Relaxed structures: SrVCoP2

Films of SrVCoP2 with (100) faces were cut to different thicknesses. Each has the bulk's composition, and bare surfaces. The in-plane lattice was held at the bulk's, and all atoms relaxed.

The (100) surface of SrVCoP2 (I-4m2), 3.8 Å film, spin-polarized, relaxed in PBEsol:
10
Lattice="11.7743 0 0 0 3.7954 0 0 0 14.8979" pbc="T T F"
P 9.856 1.898 5.284
V 8.605 0 5.689
Sr 11.641 0 6.912
P 2.204 1.898 6.964
Co 8.903 1.898 7.265
Co 3.015 0 7.633
P 8.091 0 7.934
Sr 5.754 1.898 7.986
V 2.718 1.898 9.209
P 3.969 0 9.614

The (100) surface of SrVCoP2 (I-4m2), 5.7 Å film, spin-polarized, relaxed in PBEsol:
15
Lattice="11.7743 0 0 0 3.7954 0 0 0 16.7959" pbc="T T F"
Sr 5.625 1.898 6.217
P 2.275 1.898 6.312
Co 3.201 0 6.686
V 8.655 0 6.852
P 9.946 1.898 7.125
Sr 0.326 0 8.398
P 4.522 0 8.398
P 6.899 0 8.398
V 3.204 1.898 8.398
Co 8.064 1.898 8.398
P 9.946 1.898 9.671
V 8.655 0 9.944
Co 3.201 0 10.11
P 2.275 1.898 10.484
Sr 5.625 1.898 10.579

The (100) surface of SrVCoP2 (I-4m2), 7.6 Å film, spin-polarized, relaxed in PBEsol:
20
Lattice="11.7743 0 0 0 3.7954 0 0 0 18.6938" pbc="T T F"
P 9.908 1.898 6.413
V 8.67 0 6.623
P 2.391 1.898 6.577
Sr 5.571 1.898 6.64
Co 3.242 0 7.079
Sr 0.176 0 7.841
Co 8.461 1.898 8.213
P 7.193 0 8.408
V 3.047 1.898 8.794
P 4.325 0 8.977
P 10.212 1.898 9.716
V 8.934 0 9.9
P 1.305 1.898 10.285
Co 2.574 0 10.481
Sr 6.064 1.898 10.853
Co 9.129 1.898 11.615
P 8.278 0 12.117
Sr 11.458 0 12.053
V 2.783 1.898 12.071
P 4.02 0 12.281
